Relaxed structures: FeCoNi2

Hydrostatic pressure was applied to FeCoNi2. The atoms and the lattice relaxed at each pressure.

FeCoNi2 (R3m), at 1.5 GPa, spin-polarized, relaxed in PBEsol (VASP):
{"group": "R3m", "cell": {"a": 3.928, "c": 19.196}, "sites": [["Co", "3a", 0, 0, 0.1295], ["Co", "3a", 0, 0, 0.4974], ["Fe", "3a", 0, 0, 0.3776], ["Fe", "3a", 0, 0, 0.6207], ["Ni", "3a", 0, 0, 0.0022], ["Ni", "3a", 0, 0, 0.254], ["Ni", "3a", 0, 0, 0.7454], ["Ni", "3a", 0, 0, 0.8732]]}

FeCoNi2 (R3m), at 3 GPa, spin-polarized, relaxed in PBEsol (VASP):
{"group": "R3m", "cell": {"a": 3.92, "c": 19.153}, "sites": [["Co", "3a", 0, 0, 0.5026], ["Co", "3a", 0, 0, 0.8706], ["Fe", "3a", 0, 0, 0.3793], ["Fe", "3a", 0, 0, 0.6224], ["Ni", "3a", 0, 0, 0.1267], ["Ni", "3a", 0, 0, 0.2545], ["Ni", "3a", 0, 0, 0.7461], ["Ni", "3a", 0, 0, 0.9978]]}

FeCoNi2 (R3m), at 6 GPa, spin-polarized, relaxed in PBEsol (VASP):
{"group": "R3m", "cell": {"a": 3.903, "c": 19.07}, "sites": [["Co", "3a", 0, 0, 0.1293], ["Co", "3a", 0, 0, 0.4975], ["Fe", "3a", 0, 0, 0.3776], ["Fe", "3a", 0, 0, 0.6208], ["Ni", "3a", 0, 0, 0.0021], ["Ni", "3a", 0, 0, 0.2538], ["Ni", "3a", 0, 0, 0.7456], ["Ni", "3a", 0, 0, 0.8733]]}
